Relaxed structures: HfSnSe2Te2

In HfSnSe2Te2, every Hf atom was replaced by Ti or Zr. Each began in the structure of HfSnSe2Te2, and the atoms and the lattice relaxed within its symmetry.

HfSnSe2Te2 (C2/m), relaxed in MS0 (VASP):
{"group": "C2/m", "cell": {"a": 14.142, "b": 3.857, "c": 7.186, "beta": 118.61}, "sites": [["Hf", "2d", 0, 0.5, 0.5], ["Se", "4i", 0.1157, 0, 0.4506], ["Sn", "2a", 0, 0, 0], ["Te", "4i", 0.1502, 0.5, 0.9649]]}

HfSnSe2Te2 (C2/m), relaxed in optB88-vdW (CP2K):
{"group": "C2/m", "cell": {"a": 14.64, "b": 3.93, "c": 7.257, "beta": 119.39}, "sites": [["Hf", "2d", 0, 0.5, 0.5], ["Se", "4i", 0.1166, 0, 0.7694], ["Sn", "2a", 0, 0, 0], ["Te", "4i", 0.1451, 0.5, 0.3259]]}

TiSnSe2Te2 (C2/m), relaxed in MS0 (VASP):
{"group": "C2/m", "cell": {"a": 14.133, "b": 3.758, "c": 7.096, "beta": 119.17}, "sites": [["Se", "4i", 0.1116, 0, 0.7638], ["Sn", "2a", 0, 0, 0], ["Te", "4i", 0.149, 0.5, 0.3396], ["Ti", "2d", 0, 0.5, 0.5]]}

TiSnSe2Te2 (C2/m), relaxed in optB88-vdW (CP2K):
{"group": "C2/m", "cell": {"a": 14.211, "b": 3.794, "c": 7.165, "beta": 113.74}, "sites": [["Se", "4i", 0.1097, 0, 0.7404], ["Sn", "2a", 0, 0, 0], ["Te", "4i", 0.1405, 0.5, 0.313], ["Ti", "2d", 0, 0.5, 0.5]]}

ZrSnSe2Te2 (C2/m), relaxed in PBEsol (our DFT code):
{"group": "C2/m", "cell": {"a": 14.118, "b": 3.84, "c": 7.118, "beta": 119.28}, "sites": [["Se", "4i", 0.1195, 0, 0.4561], ["Sn", "2a", 0, 0, 0], ["Te", "4i", 0.1517, 0.5, 0.9693], ["Zr", "2d", 0, 0.5, 0.5]]}

ZrSnSe2Te2 (C2/m), relaxed in MS0 (VASP):
{"group": "C2/m", "cell": {"a": 14.031, "b": 3.9, "c": 7.221, "beta": 118.19}, "sites": [["Se", "4i", 0.1168, 0, 0.447], ["Sn", "2a", 0, 0, 0], ["Te", "4i", 0.1516, 0.5, 0.9678], ["Zr", "2d", 0, 0.5, 0.5]]}

TiSnSe2Te2 (C2/m), held on the lattice of HfSnSe2Te2, relaxed in PBEsol (our DFT code):
{"group": "C2/m", "cell": {"a": 14.249, "b": 3.813, "c": 7.11, "beta": 119.71}, "sites": [["Se", "4i", 0.1094, 0, 0.456], ["Sn", "2a", 0, 0, 0], ["Te", "4i", 0.1457, 0.5, 0.9466], ["Ti", "2d", 0, 0.5, 0.5]]}

TiSnSe2Te2 (C2/m), held on the lattice of HfSnSe2Te2, relaxed in MS0 (VASP):
{"group": "C2/m", "cell": {"a": 14.143, "b": 3.857, "c": 7.184, "beta": 118.57}, "sites": [["Se", "4i", 0.1084, 0, 0.4492], ["Sn", "2a", 0, 0, 0], ["Te", "4i", 0.146, 0.5, 0.9479], ["Ti", "2d", 0, 0.5, 0.5]]}

TiSnSe2Te2 (C2/m), held on the lattice of HfSnSe2Te2, relaxed in optB88-vdW (CP2K):
{"group": "C2/m", "cell": {"a": 14.65, "b": 3.929, "c": 7.252, "beta": 119.26}, "sites": [["Se", "4i", 0.1093, 0, 0.7562], ["Sn", "2a", 0, 0, 0], ["Te", "4i", 0.1411, 0.5, 0.3377], ["Ti", "2d", 0, 0.5, 0.5]]}
